Relaxed structures: Ba2PbO4

In Ba2PbO4, every Pb atom was replaced by Ge, Sn or Hf. Each began in the structure of Ba2PbO4, and the atoms and the lattice relaxed within its symmetry.

Ba2GeO4 (I4/mmm), relaxed in PBE (VASP) (doubtful):
{"group": "I4/mmm", "cell": {"a": 4.064, "c": 13.161}, "sites": [["Ba", "4e", 0, 0, 0.3572], ["Ge", "2a", 0, 0, 0], ["O", "4c", 0, 0.5, 0], ["O", "4e", 0, 0, 0.1441]]}

Ba2SnO4 (I4/mmm), held on the lattice of Ba2PbO4, relaxed in PBE (VASP):
{"group": "I4/mmm", "cell": {"a": 4.392, "c": 13.425}, "sites": [["Ba", "4e", 0, 0, 0.3571], ["O", "4c", 0, 0.5, 0], ["O", "4e", 0, 0, 0.1548], ["Sn", "2a", 0, 0, 0]]}
